Hexagonal Ti3IrCuIn3 from first principles

Ti3IrCuIn3 was derived from Ti3IrRhIn3 (P-6) by replacing Rh by Cu.

How was it computed?
r2SCAN: meta-GGA DFT, gave the structure
HSE06: hybrid DFT, relaxed for itself
PBEsol: plane-wave DFT, relaxed for itself
PET-MAD-S 1.6: machine-learned potential, relaxed for itself

Computing times, on virtual CPUs of a shared Intel Xeon server
Method | k-points | One run
r2SCAN | 6×6×11 | 88 s on 1 CPU
PBEsol | 6×6×11 | 77 s on 1 CPU
r2SCAN+SOC | 6×6×11 | 2.8 min on 2 CPUs
HSE06 | 5×5×9 | 1.7 min on 6 CPUs
PET-MAD-S 1.6 | n/a | under 1 s on 1 CPU
One run is the wall time to compute the 8-atom cell from scratch, at fixed geometry with those k-points, plus any analysis of its bands, orbitals and charges, which differs between methods.

HSE06 tends to make a metal's bands too wide and its moments too large, so a GGA is often nearer to measurement. The density of states is a broadened average over interpolated bands, and can be 20% or more from the value at the Fermi level itself.

What does the calculation predict?
Property | r2SCAN | HSE06 | PBEsol | PET-MAD-S 1.6
Formation energy (eV/atom) | −0.403 | −0.386 | −0.360 | −0.401
Volume per atom (Å³) | 17.57 | 17.55 | 17.18 | 17.49
Bulk modulus (GPa) | n/a | n/a | 124 | 108
Density of states at E_F (states/eV per atom) | 0.74 | 0.53 | 0.80 | n/a
Shear modulus (GPa) | n/a | n/a | 67 | 57
Debye temperature from elasticity (K) | n/a | n/a | 350 | 325
Highest phonon at Γ (cm⁻¹) | n/a | n/a | 264 | 242

It has no band gap in r2SCAN, and the states at the Fermi level are mainly Ti d. It has none in HSE06 either.

What is known of its stability?
At 0 K, PBEsol finds an imaginary vibration in a supercell of 128 atoms, which may only come from too few k-points.

Where are the atoms?
The crystal is hexagonal (P-6). Its primitive cell in extended XYZ format, in Å:
8
Lattice="7.2639 0 0 -3.6319 6.2907 0 0 0 3.0752" pbc="T T T"
Ti 1.423 5.771 0
Ti -2.077 4.638 0
Ti 0.654 2.173 0
Cu 0 0 1.538
In 2.838 3.66 1.538
In 2.675 0.627 1.538
In 5.383 2.003 1.538
Ir 0 4.194 1.538